Tetragonal Na2TaNbO6 from first principles

This crystal was modelled from K2TaNbO6 (P4/mmm; itself made from KNbO3 by substitution) by replacing K by Na.

Method
We optimised the atoms and lattice with plane-wave PBEsol in VASP, keeping the symmetry. We then ran the hybrid HSE06 (our DFT code) on the result. For comparison we relaxed it with the machine-learned potential MACE-MPA-0+D3(BJ).

Computing times, on virtual CPUs of a shared Intel Xeon (Granite Rapids) server
Method | k-points | One run
PBEsol (VASP) | 6×6×3 | not given
r2SCAN (our DFT code) | 6×6×3 | 17 s on 1 CPU
HSE06 (our DFT code) | 3×3×2 | 48 s on 1 CPU
MACE-MPA-0+D3(BJ) | n/a | under 1 s on 1 CPU
One run is the wall time to compute the 10-atom cell from scratch, at fixed geometry with those k-points, plus any analysis of its bands, orbitals and charges, which differs between methods.

A machine-learned potential finds that this structure, once disturbed, distorts and gains at least 19 meV per atom. The HSE06 k-mesh misses a band edge, which was reached by a step of 0.19 eV along the PBEsol bands.

Structure
The crystal is tetragonal (P4/mmm). Its primitive cell in extended XYZ format, in Å:
10
Lattice="3.9459 0 0 0 3.9459 0 0 0 7.8916" pbc="T T T"
O 0 1.973 0
O 1.973 0 0
O 1.973 1.973 5.915
O 0 1.973 3.946
O 1.973 0 3.946
O 1.973 1.973 1.977
Na 0 0 5.899
Na 0 0 1.992
Nb 1.973 1.973 3.946
Ta 1.973 1.973 0

Properties
Band gap (eV): PBEsol gives 1.66, HSE06 gives 3.01
Formation energy (eV/atom): PBEsol gives −2.648, MACE-MPA-0+D3(BJ) gives −2.713
Volume per atom (Å³): PBEsol gives 12.29, MACE-MPA-0+D3(BJ) gives 12.57
Bulk modulus (GPa): PBEsol gives 201, MACE-MPA-0+D3(BJ) gives 188
Mean electronic permittivity: PBEsol gives 5.72

In PBEsol the gap is indirect; the valence edge is mainly O p; the conduction edge is mainly Nb d.

Stability
At 0 K, PBEsol finds it unstable, with imaginary vibration at the zone centre (down to 152i cm⁻¹).